Trigonal Co2Al2Ge from first principles

Co2Al2Ge was modelled from Co2Ga2Ge (P-3m1) by replacing Ga by Al.

Our DFT code relaxed the cell in r2SCAN, with our DFT code's soft PAW datasets, plane waves to 500 eV, Gaussian smearing of 0.1 eV. A copy was also relaxed with the hybrid HSE06 (our DFT code).

Computing times, on virtual CPUs of a shared AMD EPYC server
Method | k-points | One run
r2SCAN (our DFT code) | 11×11×8 | 26 s on 1 CPU
SCAN (VASP) | 11×11×8 | not given
TM (VASP) | 11×11×8 | not given
HSE06 (our DFT code) | 9×9×7 | 27 s on 4 CPUs
HSE12 (our DFT code) | 9×9×7 | 37 s on 4 CPUs
One run is the wall time to compute the 5-atom cell from scratch, at fixed geometry with those k-points, plus any analysis of its bands, orbitals and charges, which differs between methods.

The properties listed below are for a state with no moment on Co. The plasma energy is the unscreened one, from the bands' slopes on the Fermi surface, which was sampled on a fine grid of its own, and not on the k-mesh. It is not the plasmon's energy, which is shifted by transitions between bands. Among metals that have been measured, Drude fits to optical data mostly come within 10% of such values for simple and noble metals. They are up to about 40% lower for transition metals and their compounds, and lower still for strongly correlated ones. The mean over directions is a root mean square. The resistivity is only the part that phonons cause in a perfect, ordered crystal, by the Boltzmann equation with harmonic phonons and no thermal expansion. In tests, half of 74 compounds measured 1.1 to 2 times r2SCAN's value, or 1.2 to 2.1 times PBEsol's, in part from their defects. A quarter measured more, carbides often several times as much, and a few about a third less than was computed. The mean over directions is the inverse of the mean conductivity, and is near a polycrystal's value. HSE06 tends to make a metal's bands too wide and its moments too large, so a GGA is often nearer to measurement.

Trigonal, P-3m1 (No. 164), with a = 3.944 Å, c = 4.906 Å
Co 2d (1/3, 2/3, 0.141)
Al 2d (2/3, 1/3, 0.359)
Ge 1a (0, 0, 0)

At 0 K, r2SCAN finds no imaginary vibration in a supercell of 240 atoms.

Property | r2SCAN | HSE06
Formation energy (eV/atom) | −0.321 | −0.197
Volume per atom (Å³) | 13.22 | 13.03
Resistivity from phonons at 300 K (mean over directions), in μΩ cm | 11.5 | n/a
Drude plasma energy (mean over directions), in eV | 4.84 | n/a

It has no band gap in r2SCAN, and the states at the Fermi level are mainly Co d. It has none in HSE06 or HSE12 either. LDA in the program VASP disagrees on the formation energy, giving −0.510 eV/atom. The machine-learned potential SevenNet-0 disagrees on the formation energy, giving −0.471 eV/atom.